Relaxed structures: Ti2NbRu3

In Ti2NbRu3, every Ti atom was replaced by Al or Ta. Each began in the structure of Ti2NbRu3, and the atoms and the lattice relaxed within its symmetry.

Ta2NbRu3 (P4/mmm), relaxed in PBEsol (VASP):
{"group": "P4/mmm", "cell": {"a": 3.043, "c": 10.097}, "sites": [["Nb", "1b", 0, 0, 0.5], ["Ru", "1c", 0.5, 0.5, 0], ["Ru", "2h", 0.5, 0.5, 0.3168], ["Ta", "2g", 0, 0, 0.166]]}
